CdHg3TeSSe2 (Amm2)

This crystal was derived from CdZn3S2Se2 (Amm2; itself made from CdZn3Se4 by substitution) by replacing 50% of the S by Te in an ordered pattern, then replacing Zn by Hg.

The geometry is from r2SCAN (our DFT code, 500 eV cutoff) under symmetry constraints. Single-point runs followed with MGGAC (VASP). Values from PBEsol (our DFT code) and the machine-learned potential SevenNet-0 follow a separate relaxation.

Computing times, on virtual CPUs of a shared AMD EPYC server
Method | k-points | One run
r2SCAN (our DFT code) | 9×6×6 | 4.1 min on 1 CPU
PBEsol (our DFT code) | 9×6×6 | 2.5 min on 1 CPU
r2SCAN+rVV10+SOC (our DFT code) | 9×6×6 | 2.8 min on 4 CPUs
MGGAC (VASP) | 9×6×6 | not given
HSE06 (VASP) | 8×6×6 | not given
SevenNet-0 | n/a | under 1 s on 1 CPU
One run is the wall time to compute the 8-atom cell from scratch, at fixed geometry with those k-points, plus any analysis of its bands, orbitals and charges, which differs between methods. HSE06 (VASP) takes its exact exchange from every second k-point along each axis.

Spin-orbit coupling is left out of the properties listed below, though the crystal holds Hg and Te. The formation energy's elemental references include the S8 molecule. MGGAC is a meta-GGA whose exchange comes from a model hole and depends on the kinetic energy density alone.

Property | r2SCAN | PBEsol | SevenNet-0 | MGGAC
Band gap (eV) | 0.00 | 0.00 | n/a | 0.20
Formation energy (eV/atom) | −0.320 | −0.244 | −0.258 | n/a
Volume per atom (Å³) | 29.96 | 29.15 | 31.22 | n/a
Bulk modulus (GPa) | n/a | n/a | 40 | n/a
Highest TO phonon at Γ (cm⁻¹) | 228 | 233 | 216 | n/a

It has no band gap in r2SCAN. The force field Stillinger-Weber disagrees on the highest TO phonon at Γ, giving 324 cm⁻¹.

At 0 K, r2SCAN finds no imaginary vibration at the zone centre.

data_CdHg3TeSSe2
_symmetry_space_group_name_H-M 'Amm2'
_symmetry_Int_Tables_number 38
_cell_length_a 4.391
_cell_length_b 8.781
_cell_length_c 12.431
_cell_angle_alpha 90
_cell_angle_beta 90
_cell_angle_gamma 90
loop_
_atom_site_label
_atom_site_fract_x
_atom_site_fract_y
_atom_site_fract_z
Te1 0.5 0 0.3757
S1 0.5 0 0.8741
Hg1 0 0 0.9905
Hg2 0.5 0.2631 0.2492
Se1 0 0.2461 0.1243
Cd1 0 0 0.5126

Cd has 2 Se at 2.63 and 2 Te at 2.78 Å.